Relaxed structures: Ba3Ga4Si2

Films of Ba3Ga4Si2 with (110) faces were cut to different thicknesses. Each has the bulk's composition, and bare surfaces. Indices refer to the conventional cell of the ordered crystal (C2/m). The in-plane lattice was held at the bulk's, and all atoms relaxed.

The (110) surface of Ba3Ga4Si2 (C2/m), 4.0 Å film, relaxed in r2SCAN:
9
Lattice="9.0429 0.0699 0 -0.1899 6.6988 0 0 0 16.146" pbc="T T F"
Ba 5.815 1.467 6.566
Si 2.608 0.771 6.738
Ga 0.565 1.928 7.088
Ga 3.166 5.657 7.951
Ba 8.842 5.357 8.073
Ga 5.475 4.988 8.195
Ga 8.267 2.018 9.058
Si 6.224 3.175 9.408
Ba 3.016 2.479 9.58

The (110) surface of Ba3Ga4Si2 (C2/m), 4.0 Å film, relaxed in PBEsol:
9
Lattice="8.945 -0.0032 0 -0.2411 6.5899 0 0 0 16.146" pbc="T T F"
Ba 5.634 1.513 6.554
Si 2.551 0.599 6.869
Ga 0.681 2.002 7.164
Ga 3.032 5.173 7.824
Ba 8.704 5.199 8.073
Ga 5.432 5.228 8.322
Ga 8.024 1.809 8.982
Si 6.154 3.212 9.278
Ba 3.071 2.298 9.592

The (110) surface of Ba3Ga4Si2 (C2/m), 8.1 Å film, relaxed in r2SCAN:
18
Lattice="9.0429 0.0699 0 -0.1899 6.6988 0 0 0 20.1931" pbc="T T F"
Ba 5.888 1.489 6.529
Si 2.593 0.79 6.602
Ga 0.435 1.623 7.028
Ga 5.553 4.878 7.809
Ba -0.042 5.098 7.797
Ga 3.359 6.056 8.29
Ga 8.339 1.984 9.238
Ba 2.923 2.651 9.401
Si 6.357 3.356 9.608
Si 2.274 5.878 10.585
Ba 5.707 6.583 10.792
Ga 0.482 0.551 10.955
Ga 5.272 3.178 11.903
Ba 8.673 4.136 12.396
Ga 3.077 4.356 12.384
Ga 8.386 0.913 13.165
Si 6.228 1.745 13.591
Ba 2.932 1.046 13.664

The (110) surface of Ba3Ga4Si2 (C2/m), 8.1 Å film, relaxed in PBEsol:
18
Lattice="8.945 -0.0032 0 -0.2411 6.5899 0 0 0 20.1931" pbc="T T F"
Si 2.589 0.797 6.608
Ba 5.836 1.437 6.596
Ga 0.417 1.597 7.046
Ga 5.496 4.788 7.825
Ba -0.051 5.026 7.87
Ga 3.299 5.965 8.303
Ga 8.225 1.883 9.248
Ba 2.872 2.598 9.4
Si 6.248 3.245 9.619
Si 2.216 5.768 10.574
Ba 5.592 6.415 10.793
Ga 0.48 0.54 10.945
Ga 5.165 3.048 11.89
Ba 8.515 3.987 12.323
Ga 2.968 4.225 12.368
Ga 8.288 0.826 13.147
Ba 2.869 0.986 13.597
Si 6.117 1.626 13.585

The (110) surface of Ba3Ga4Si2 (C2/m), 12.1 Å film, relaxed in r2SCAN:
27
Lattice="9.0429 0.0699 0 -0.1899 6.6988 0 0 0 24.2401" pbc="T T F"
Ba 5.888 1.422 6.512
Si 2.612 0.753 6.591
Ga 0.5 1.597 7.069
Ga 5.56 4.835 7.782
Ba -0.042 5.086 7.775
Ga 3.391 6.05 8.32
Ga 8.349 1.981 9.197
Ba 2.945 2.665 9.393
Si 6.332 3.334 9.6
Si 2.222 5.896 10.514
Ba 5.766 6.663 10.774
Ga 0.461 0.58 10.986
Ga 5.377 3.275 11.907
Ba 8.831 3.946 12.12
Ga 3.243 4.547 12.333
Ga 8.349 0.544 13.254
Ba 2.854 1.16 13.467
Si 6.398 1.927 13.726
Si 2.288 4.489 14.64
Ba 5.675 5.158 14.847
Ga 0.271 5.841 15.043
Ga 5.229 1.773 15.92
Ba 8.662 2.736 16.465
Ga 3.059 2.988 16.458
Ga 8.12 6.226 17.171
Si 6.198 0.371 17.649
Ba 2.732 6.4 17.728

The (110) surface of Ba3Ga4Si2 (C2/m), 12.1 Å film, relaxed in PBEsol:
27
Lattice="8.945 -0.0032 0 -0.2411 6.5899 0 0 0 24.2401" pbc="T T F"
Si 2.622 0.782 6.614
Ba 5.851 1.388 6.588
Ga 0.488 1.596 7.083
Ga 5.499 4.759 7.816
Ba -0.052 5.03 7.849
Ga 3.337 5.98 8.349
Ga 8.24 1.883 9.214
Ba 2.897 2.623 9.418
Si 6.241 3.245 9.62
Si 2.153 5.786 10.516
Ba 5.648 6.519 10.801
Ga 0.456 0.58 10.995
Ga 5.298 3.183 11.913
Ba 8.705 3.811 12.12
Ga 3.167 4.442 12.327
Ga 8.25 0.455 13.245
Ba 2.817 1.106 13.439
Si 6.312 1.839 13.725
Si 2.224 4.38 14.62
Ba 5.568 5.003 14.822
Ga 0.225 5.743 15.026
Ga 5.128 1.646 15.891
Ba 8.517 2.596 16.391
Ga 2.966 2.867 16.424
Ga 7.977 6.029 17.157
Si 6.084 0.254 17.626
Ba 2.614 6.237 17.652

The (110) surface of Ba3Ga4Si2 (C2/m), 16.2 Å film, relaxed in r2SCAN:
36
Lattice="9.0429 0.0699 0 -0.1899 6.6988 0 0 0 28.2871" pbc="T T F"
Ba 5.875 1.395 6.521
Si 2.597 0.71 6.59
Ga 0.508 1.55 7.112
Ga 5.549 4.797 7.769
Ba -0.052 5.045 7.764
Ga 3.384 6.006 8.316
Ga 8.337 1.976 9.2
Ba 2.935 2.639 9.388
Si 6.317 3.312 9.602
Si 2.22 5.887 10.517
Ba 5.748 6.647 10.744
Ga 0.437 0.55 10.963
Ga 5.36 3.266 11.904
Ba 8.814 3.95 12.097
Ga 3.251 4.545 12.332
Ga 8.36 0.521 13.211
Ba 2.878 1.163 13.458
Si 6.364 1.888 13.696
Si 2.245 4.524 14.592
Ba 5.731 5.248 14.829
Ga 0.249 5.89 15.076
Ga 5.358 1.867 15.955
Ba 8.837 2.531 16.191
Ga 3.249 3.146 16.383
Ga 8.172 5.861 17.324
Ba 2.671 6.463 17.543
Si 6.389 0.524 17.77
Si 2.292 3.1 18.685
Ba 5.674 3.772 18.899
Ga 0.272 4.436 19.087
Ga 5.225 0.406 19.971
Ba 8.661 1.366 20.523
Ga 3.06 1.615 20.519
Ga 8.101 4.861 21.175
Si 6.012 5.702 21.697
Ba 2.734 5.017 21.766

The (110) surface of Ba3Ga4Si2 (C2/m), 16.2 Å film, relaxed in PBEsol:
36
Lattice="8.945 -0.0032 0 -0.2411 6.5899 0 0 0 28.2871" pbc="T T F"
Si 2.62 0.752 6.628
Ba 5.85 1.374 6.611
Ga 0.508 1.566 7.133
Ga 5.501 4.735 7.816
Ba -0.051 5.004 7.85
Ga 3.341 5.947 8.361
Ga 8.241 1.894 9.23
Ba 2.899 2.61 9.43
Si 6.236 3.234 9.636
Si 2.161 5.791 10.535
Ba 5.641 6.513 10.785
Ga 0.45 0.572 10.985
Ga 5.289 3.187 11.924
Ba 8.692 3.828 12.107
Ga 3.184 4.453 12.342
Ga 8.268 0.453 13.219
Ba 2.844 1.12 13.458
Si 6.287 1.817 13.704
Si 2.178 4.421 14.583
Ba 5.621 5.118 14.829
Ga 0.198 5.785 15.068
Ga 5.282 1.784 15.945
Ba 8.718 2.406 16.18
Ga 3.176 3.05 16.363
Ga 8.015 5.665 17.302
Ba 2.583 6.315 17.502
Si 6.304 0.446 17.752
Si 2.229 3.003 18.651
Ba 5.566 3.627 18.857
Ga 0.225 4.343 19.057
Ga 5.125 0.29 19.926
Ba 8.516 1.233 20.437
Ga 2.964 1.502 20.472
Ga 7.957 4.671 21.154
Ba 2.615 4.864 21.676
Si 5.845 5.485 21.659
